Relaxed structures: VSi2

Films of VSi2 with (001) faces were cut to different thicknesses. Each has the bulk's composition, and bare surfaces. The in-plane lattice was held at the bulk's, and all atoms relaxed.

VSi2 (Fddd), relaxed in LDA (Quantum ESPRESSO):
{"group": "Fddd", "origin": 2, "cell": {"a": 4.477, "b": 7.878, "c": 8.295}, "sites": [["Si", "16f", 0.125, 0.2867, 0.125], ["V", "8b", 0.125, 0.125, 0.625]]}

The (001) surface of VSi2 (Fddd), 6.2 Å film, relaxed in LDA (Quantum ESPRESSO):
9
Lattice="4.4775 0 0 -2.2387 3.939 0 0 0 17.1528" pbc="T T F"
Si 1.08 0.644 6.423
Si 1.159 3.295 6.423
V -1.119 1.97 6.569
V 0 0 8.576
Si 2.239 1.274 8.576
Si 0 2.665 8.576
V 1.119 1.97 10.584
Si 3.398 0.644 10.729
Si -1.159 3.295 10.729

The (001) surface of VSi2 (Fddd), 8.3 Å film, relaxed in LDA (Quantum ESPRESSO):
12
Lattice="4.4775 0 0 -2.2387 3.939 0 0 0 19.2292" pbc="T T F"
Si 1.076 0.64 6.424
Si 1.162 3.299 6.424
V -1.119 1.97 6.584
V 0 0 8.589
Si 2.222 1.275 8.56
Si 0.016 2.664 8.56
V 1.119 1.97 10.64
Si 3.374 0.695 10.669
Si -1.136 3.244 10.669
V 2.239 0 12.645
Si 0.043 1.33 12.805
Si 2.196 2.609 12.805

The (001) surface of VSi2 (Fddd), 10.4 Å film, relaxed in LDA (Quantum ESPRESSO):
15
Lattice="4.4775 0 0 -2.2387 3.939 0 0 0 21.3056" pbc="T T F"
Si 1.067 0.638 6.421
Si 1.171 3.301 6.421
V -1.119 1.97 6.597
V 0 0 8.601
Si 2.216 1.273 8.561
Si 0.023 2.667 8.561
Si 3.358 0.693 10.653
V 1.119 1.97 10.653
Si -1.119 3.246 10.653
V 2.239 0 12.705
Si 0.023 1.273 12.745
Si 2.216 2.667 12.745
V -1.119 1.97 14.709
Si 1.171 0.638 14.885
Si 1.067 3.301 14.885

The (001) surface of VSi2 (Fddd), 12.5 Å film, relaxed in LDA (Quantum ESPRESSO):
18
Lattice="4.4775 0 0 -2.2387 3.939 0 0 0 23.3821" pbc="T T F"
Si 1.068 0.64 6.423
Si 1.171 3.299 6.423
V -1.119 1.97 6.595
V 0 0 8.605
Si 2.217 1.272 8.559
Si 0.022 2.668 8.559
Si 3.355 0.696 10.654
V 1.119 1.97 10.662
Si -1.116 3.243 10.654
V 2.239 0 12.72
Si 0.003 1.274 12.728
Si 2.235 2.665 12.728
Si 1.141 0.698 14.823
V -1.119 1.97 14.777
Si 1.097 3.241 14.823
V 0 0 16.787
Si 2.29 1.329 16.959
Si -0.051 2.61 16.959
